Relaxed structures: SnSi5C6

Biaxial strain was applied to SnSi5C6 in the (001) plane. Positive strain is tensile. Indices refer to the conventional cell of the ordered crystal (Pm). On the cubic axes of the simpler crystal in which Si and Sn aren't told apart, (001) is of the type {111}. The atoms and the rest of the lattice relaxed, so that the only stress is the imposed one.

SnSi5C6 (Pm), -1.5% biaxial strain in the (001) plane, relaxed in PBEsol (VASP):
{"group": "Pm", "cell": {"a": 5.401, "b": 3.114, "c": 7.783, "beta": 90.06}, "sites": [["C", "1a", 0.3321, 0, 0.64], ["C", "1a", 0.6709, 0, 0.3403], ["C", "1a", 0.974, 0, 0.0073], ["C", "1b", 0.1637, 0.5, 0.3269], ["C", "1b", 0.528, 0.5, 0.0215], ["C", "1b", 0.8333, 0.5, 0.6705], ["Si", "1a", 0.6706, 0, 0.5816], ["Si", "1a", 0.9951, 0, 0.2487], ["Si", "1b", 0.1617, 0.5, 0.571], ["Si", "1b", 0.5052, 0.5, 0.2587], ["Si", "1b", 0.832, 0.5, 0.9205], ["Sn", "1a", 0.3335, 0, 0.9131]]}

SnSi5C6 (Pm), -0.75% biaxial strain in the (001) plane, relaxed in PBEsol (VASP):
{"group": "Pm", "cell": {"a": 5.442, "b": 3.138, "c": 7.767, "beta": 90.05}, "sites": [["C", "1a", 0.3322, 0, 0.6402], ["C", "1a", 0.6708, 0, 0.3399], ["C", "1a", 0.9737, 0, 0.0068], ["C", "1b", 0.1637, 0.5, 0.3266], ["C", "1b", 0.5282, 0.5, 0.0207], ["C", "1b", 0.8333, 0.5, 0.67], ["Si", "1a", 0.6703, 0, 0.5819], ["Si", "1a", 0.995, 0, 0.249], ["Si", "1b", 0.1621, 0.5, 0.5714], ["Si", "1b", 0.5054, 0.5, 0.2588], ["Si", "1b", 0.832, 0.5, 0.9204], ["Sn", "1a", 0.3333, 0, 0.9143]]}

SnSi5C6 (Pm), +0.75% biaxial strain in the (001) plane, relaxed in PBEsol (VASP):
{"group": "Pm", "cell": {"a": 5.524, "b": 3.185, "c": 7.736, "beta": 90.03}, "sites": [["C", "1a", 0.3322, 0, 0.6403], ["C", "1a", 0.6707, 0, 0.3393], ["C", "1a", 0.9732, 0, 0.006], ["C", "1b", 0.1638, 0.5, 0.326], ["C", "1b", 0.5286, 0.5, 0.0193], ["C", "1b", 0.8333, 0.5, 0.6691], ["Si", "1a", 0.6697, 0, 0.5825], ["Si", "1a", 0.9948, 0, 0.2495], ["Si", "1b", 0.1629, 0.5, 0.5722], ["Si", "1b", 0.5058, 0.5, 0.2589], ["Si", "1b", 0.8319, 0.5, 0.9203], ["Sn", "1a", 0.3331, 0, 0.9166]]}

SnSi5C6 (Pm), +1.5% biaxial strain in the (001) plane, relaxed in PBEsol (VASP):
{"group": "Pm", "cell": {"a": 5.565, "b": 3.209, "c": 7.721, "beta": 90.02}, "sites": [["C", "1a", 0.3323, 0, 0.6404], ["C", "1a", 0.6707, 0, 0.3391], ["C", "1a", 0.973, 0, 0.0056], ["C", "1b", 0.1639, 0.5, 0.3257], ["C", "1b", 0.5287, 0.5, 0.0186], ["C", "1b", 0.8332, 0.5, 0.6687], ["Si", "1a", 0.6695, 0, 0.5828], ["Si", "1a", 0.9947, 0, 0.2497], ["Si", "1b", 0.1632, 0.5, 0.5725], ["Si", "1b", 0.506, 0.5, 0.259], ["Si", "1b", 0.8318, 0.5, 0.9203], ["Sn", "1a", 0.3331, 0, 0.9176]]}

SnSi5C6 (Pm), +1.5% biaxial strain in the (001) plane, other dimensions held, relaxed in PBEsol (VASP):
{"group": "Pm", "cell": {"a": 5.565, "b": 3.209, "c": 7.749, "beta": 90.01}, "sites": [["C", "1a", 0.3323, 0, 0.6405], ["C", "1a", 0.6707, 0, 0.3391], ["C", "1a", 0.9731, 0, 0.0058], ["C", "1b", 0.1639, 0.5, 0.3259], ["C", "1b", 0.5286, 0.5, 0.0188], ["C", "1b", 0.8332, 0.5, 0.6689], ["Si", "1a", 0.6695, 0, 0.5826], ["Si", "1a", 0.9947, 0, 0.2496], ["Si", "1b", 0.1632, 0.5, 0.5724], ["Si", "1b", 0.506, 0.5, 0.2588], ["Si", "1b", 0.8318, 0.5, 0.9204], ["Sn", "1a", 0.3332, 0, 0.9173]]}
